Relaxed structures: Hf2ZrS6

Biaxial strain was applied to Hf2ZrS6 in the (0001) plane. Positive strain is tensile. The atoms and the rest of the lattice relaxed, so that the only stress is the imposed one.

Hf2ZrS6 (P-3m1), -0.75% biaxial strain in the (0001) plane, relaxed in PBE+D3(BJ) (VASP):
{"group": "P-3m1", "cell": {"a": 3.583, "c": 17.273}, "sites": [["Hf", "2c", 0, 0, 0.1668], ["S", "2d", "1/3", "2/3", 0.2514], ["S", "2d", "1/3", "2/3", 0.5859], ["S", "2d", "1/3", "2/3", 0.9177], ["Zr", "1b", 0, 0, 0.5]]}

Hf2ZrS6 (P-3m1), -1.5% biaxial strain in the (0001) plane, relaxed in PBE+D3(BJ) (VASP):
{"group": "P-3m1", "cell": {"a": 3.556, "c": 17.317}, "sites": [["Hf", "2c", 0, 0, 0.1668], ["S", "2d", "1/3", "2/3", 0.2519], ["S", "2d", "1/3", "2/3", 0.5864], ["S", "2d", "1/3", "2/3", 0.9182], ["Zr", "1b", 0, 0, 0.5]]}

Hf2ZrS6 (P-3m1), -2.25% biaxial strain in the (0001) plane, relaxed in PBE+D3(BJ) (VASP):
{"group": "P-3m1", "cell": {"a": 3.529, "c": 17.361}, "sites": [["Hf", "2c", 0, 0, 0.1668], ["S", "2d", "1/3", "2/3", 0.2524], ["S", "2d", "1/3", "2/3", 0.5869], ["S", "2d", "1/3", "2/3", 0.9187], ["Zr", "1b", 0, 0, 0.5]]}

Hf2ZrS6 (P-3m1), -2.25% biaxial strain in the (0001) plane, other dimensions held, relaxed in PBE+D3(BJ) (VASP):
{"group": "P-3m1", "cell": {"a": 3.529, "c": 17.225}, "sites": [["Hf", "2c", 0, 0, 0.1668], ["S", "2d", "1/3", "2/3", 0.2529], ["S", "2d", "1/3", "2/3", 0.5875], ["S", "2d", "1/3", "2/3", 0.9193], ["Zr", "1b", 0, 0, 0.5]]}
